Relaxed structures: Nb3Ru7Ir2

One point defect at a time was put into Nb3Ru7Ir2: Nb vacancy (next to 4 Ir and 8 Ru); Ir vacancy. The perfect cell has 48 atoms. Its lattice was held, and the atoms relaxed.

Nb3Ru7Ir2 (P-4m2), relaxed in r2SCAN+SOC:
{"group": "P-4m2", "cell": {"a": 3.873, "c": 11.658}, "sites": [["Ir", "2g", 0, 0.5, 0.8333], ["Nb", "1a", 0, 0, 0], ["Nb", "2e", 0, 0, 0.3347], ["Ru", "1b", 0.5, 0.5, 0], ["Ru", "2f", 0.5, 0.5, 0.334], ["Ru", "2g", 0, 0.5, 0.1671], ["Ru", "2g", 0, 0.5, 0.4997]]}

A neutral Nb vacancy (next to 4 Ir and 8 Ru) in Nb3Ru7Ir2 (P-4m2), 48-atom cell, relaxed in r2SCAN:
{"group": "I-4m2", "cell": {"a": 7.747, "c": 23.3}, "sites": [["Ir", "8i", 0, 0.2451, 0.9184], ["Ir", "8i", 0, 0.2485, 0.4169], ["Nb", "2b", 0, 0, 0.5], ["Nb", "4e", 0, 0, 0.169], ["Nb", "4e", 0, 0, 0.3309], ["Nb", "4f", 0, 0.5, 0.164], ["Nb", "4f", 0, 0.5, 0.5002], ["Nb", "4f", 0, 0.5, 0.6637], ["Ru", "8g", 0.2404, 0.2404, 0], ["Ru", "8i", 0, 0.2415, 0.0802], ["Ru", "8i", 0, 0.2468, 0.5831], ["Ru", "8i", 0, 0.2518, 0.7494], ["Ru", "8i", 0, 0.2525, 0.2504], ["Ru", "16j", 0.249, 0.2492, 0.3334]]}

A neutral Nb vacancy (next to 4 Ir and 8 Ru) in Nb3Ru7Ir2 (P-4m2), 48-atom cell, relaxed in PBEsol:
{"group": "I-4m2", "cell": {"a": 7.705, "c": 23.197}, "sites": [["Ir", "8i", 0, 0.2453, 0.4182], ["Ir", "8i", 0, 0.2487, 0.9169], ["Nb", "2a", 0, 0, 0], ["Nb", "4e", 0, 0, 0.1688], ["Nb", "4e", 0, 0, 0.3312], ["Nb", "4f", 0, 0.5, 0.0002], ["Nb", "4f", 0, 0.5, 0.164], ["Nb", "4f", 0, 0.5, 0.6644], ["Ru", "8g", 0.2412, 0.2412, 0.5], ["Ru", "8i", 0, 0.242, 0.5806], ["Ru", "8i", 0, 0.2472, 0.083], ["Ru", "8i", 0, 0.2517, 0.2495], ["Ru", "8i", 0, 0.2522, 0.7503], ["Ru", "16j", 0.2491, 0.2494, 0.8333]]}

A neutral Nb vacancy (next to 4 Ir and 8 Ru) in Nb3Ru7Ir2 (P-4m2), 48-atom cell, relaxed in r2SCAN+SOC:
{"group": "I-4m2", "cell": {"a": 7.746, "c": 23.316}, "sites": [["Ir", "8i", 0, 0.245, 0.9183], ["Ir", "8i", 0, 0.2486, 0.417], ["Nb", "2b", 0, 0, 0.5], ["Nb", "4e", 0, 0, 0.1691], ["Nb", "4e", 0, 0, 0.3309], ["Nb", "4f", 0, 0.5, 0.1641], ["Nb", "4f", 0, 0.5, 0.5003], ["Nb", "4f", 0, 0.5, 0.6639], ["Ru", "8g", 0.2407, 0.2407, 0], ["Ru", "8i", 0, 0.2416, 0.0803], ["Ru", "8i", 0, 0.2468, 0.5831], ["Ru", "8i", 0, 0.2518, 0.7494], ["Ru", "8i", 0, 0.2524, 0.2504], ["Ru", "16j", 0.2491, 0.2493, 0.3334]]}

A neutral Ir vacancy in Nb3Ru7Ir2 (P-4m2), 48-atom cell, relaxed in r2SCAN:
{"group": "Imm2", "cell": {"a": 7.747, "b": 7.747, "c": 23.3}, "sites": [["Ir", "2a", 0, 0, 0.0833], ["Ir", "2a", 0, 0, 0.5832], ["Ir", "2b", 0, 0.5, 0.5834], ["Ir", "8e", 0.249, 0.2495, 0.917], ["Nb", "4d", 0, 0.2488, 0.3332], ["Nb", "4d", 0, 0.2491, 0.8323], ["Nb", "4d", 0, 0.2522, 0.4997], ["Nb", "4d", 0, 0.2523, 0.6678], ["Nb", "4d", 0, 0.2527, 0.1663], ["Nb", "4d", 0, 0.2531, 0.0011], ["Ru", "2a", 0, 0, 0.2488], ["Ru", "2a", 0, 0, 0.4182], ["Ru", "2a", 0, 0, 0.7484], ["Ru", "2a", 0, 0, 0.9182], ["Ru", "2b", 0, 0.5, 0.2502], ["Ru", "2b", 0, 0.5, 0.4164], ["Ru", "2b", 0, 0.5, 0.7502], ["Ru", "2b", 0, 0.5, 0.9168], ["Ru", "4c", 0.2488, 0, 0.0001], ["Ru", "4c", 0.2489, 0, 0.5013], ["Ru", "4c", 0.249, 0, 0.1668], ["Ru", "4c", 0.2497, 0.5, 0.8328], ["Ru", "4c", 0.2497, 0.5, 0.165], ["Ru", "4c", 0.2499, 0.5, 0.3334], ["Ru", "8e", 0.2489, 0.2499, 0.2495], ["Ru", "8e", 0.2499, 0.2539, 0.0836]]}

A neutral Ir vacancy in Nb3Ru7Ir2 (P-4m2), 48-atom cell, relaxed in PBEsol:
{"group": "Imm2", "cell": {"a": 7.705, "b": 7.705, "c": 23.197}, "sites": [["Ir", "2a", 0, 0, 0.5834], ["Ir", "2b", 0, 0.5, 0.0833], ["Ir", "2b", 0, 0.5, 0.5832], ["Ir", "8e", 0.2489, 0.2505, 0.9169], ["Nb", "4d", 0, 0.2459, 0.0014], ["Nb", "4d", 0, 0.2462, 0.166], ["Nb", "4d", 0, 0.2479, 0.6678], ["Nb", "4d", 0, 0.2481, 0.4997], ["Nb", "4d", 0, 0.2508, 0.8323], ["Nb", "4d", 0, 0.251, 0.3331], ["Ru", "2a", 0, 0, 0.2501], ["Ru", "2a", 0, 0, 0.4164], ["Ru", "2a", 0, 0, 0.7501], ["Ru", "2a", 0, 0, 0.9168], ["Ru", "2b", 0, 0.5, 0.2487], ["Ru", "2b", 0, 0.5, 0.4179], ["Ru", "2b", 0, 0.5, 0.7487], ["Ru", "2b", 0, 0.5, 0.9182], ["Ru", "4c", 0.2484, 0.5, 0.5011], ["Ru", "4c", 0.2486, 0.5, 0.0001], ["Ru", "4c", 0.2487, 0.5, 0.1668], ["Ru", "4c", 0.2494, 0.5, 0.6654], ["Ru", "4c", 0.2499, 0, 0.8327], ["Ru", "4c", 0.2499, 0, 0.3334], ["Ru", "8e", 0.2488, 0.2502, 0.2495], ["Ru", "8e", 0.2496, 0.2534, 0.5836]]}

A neutral Ir vacancy in Nb3Ru7Ir2 (P-4m2), 48-atom cell, relaxed in r2SCAN+SOC:
{"group": "Imm2", "cell": {"a": 7.746, "b": 7.746, "c": 23.316}, "sites": [["Ir", "2a", 0, 0, 0.0833], ["Ir", "2a", 0, 0, 0.5832], ["Ir", "2b", 0, 0.5, 0.5834], ["Ir", "8e", 0.249, 0.2496, 0.9169], ["Nb", "4d", 0, 0.2488, 0.3331], ["Nb", "4d", 0, 0.249, 0.8323], ["Nb", "4d", 0, 0.2523, 0.4996], ["Nb", "4d", 0, 0.2524, 0.6679], ["Nb", "4d", 0, 0.2531, 0.1663], ["Nb", "4d", 0, 0.2535, 0.0012], ["Ru", "2a", 0, 0, 0.2487], ["Ru", "2a", 0, 0, 0.4181], ["Ru", "2a", 0, 0, 0.7484], ["Ru", "2a", 0, 0, 0.9182], ["Ru", "2b", 0, 0.5, 0.2501], ["Ru", "2b", 0, 0.5, 0.4163], ["Ru", "2b", 0, 0.5, 0.7502], ["Ru", "2b", 0, 0.5, 0.9168], ["Ru", "4c", 0.2487, 0, 0.5012], ["Ru", "4c", 0.2488, 0, 0.0001], ["Ru", "4c", 0.2489, 0, 0.1668], ["Ru", "4c", 0.2497, 0.5, 0.8328], ["Ru", "4c", 0.2499, 0.5, 0.3334], ["Ru", "4c", 0.2499, 0, 0.6651], ["Ru", "8e", 0.2489, 0.2499, 0.2495], ["Ru", "8e", 0.2499, 0.2463, 0.5836]]}
